ZrCu4ZnAl2 (P4/mmm)

This crystal was built from TiCu4ZnAl2 (P4/mmm) by replacing Ti by Zr.

How was it computed?
The geometry is from r2SCAN (our DFT code, 500 eV cutoff) under symmetry constraints. Values from the hybrid HSE06 (our DFT code), PBEsol (our DFT code) and the machine-learned potential MACE-MPA-0 follow a separate relaxation.

Computing times, on virtual CPUs of a shared AMD EPYC server
Method | k-points | One run
r2SCAN (our DFT code) | 9×9×6 | 54 s on 1 CPU
r2SCAN (GPAW) | 9×9×6 | not given
PBEsol (our DFT code) | 9×9×6 | 41 s on 1 CPU
r2SCAN+SOC (our DFT code) | 9×9×6 | 96 s on 1 CPU
HSE06 (our DFT code) | 7×7×5 | 41 s on 4 CPUs
MACE-MPA-0 | n/a | under 1 s on 1 CPU
One run is the wall time to compute the 8-atom cell from scratch, at fixed geometry with those k-points, plus any analysis of its bands, orbitals and charges, which differs between methods.

HSE06 tends to make a metal's bands too wide and its moments too large, so a GGA is often nearer to measurement. The density of states is a broadened average over interpolated bands, and can be 20% or more from the value at the Fermi level itself.

Where are the atoms?
{"space_group": "P4/mmm (No. 123)", "abc_angstrom": [4.118, 4.118, 6.612], "angles": [90, 90, 90], "sites": [["Al", "1b", 0, 0, 0.5], ["Al", "1c", 0.5, 0.5, 0], ["Zr", "1a", 0, 0, 0], ["Cu", "4i", 0, 0.5, 0.2743], ["Zn", "1d", 0.5, 0.5, 0.5]]}

What does the calculation predict?
Property | r2SCAN | HSE06 | PBEsol | MACE-MPA-0
Formation energy (eV/atom) | −0.240 | −0.241 | −0.235 | −0.230
Volume per atom (Å³) | 14.01 | 14.38 | 13.84 | 14.41
Bulk modulus (GPa) | n/a | n/a | 133 | 126
Density of states at E_F (states/eV per atom) | 0.31 | 0.26 | 0.32 | n/a
Shear modulus (GPa) | n/a | n/a | 61 | 51
Debye temperature from elasticity (K) | n/a | n/a | 408 | 378
Highest phonon at Γ (cm⁻¹) | n/a | 304 | 310 | 278

It has no band gap in r2SCAN. It has none in HSE06 either.

What is known of its stability?
At 0 K, PBEsol finds no imaginary vibration at the zone centre, though MACE-MPA-0 finds a vibration that is very soft or unstable.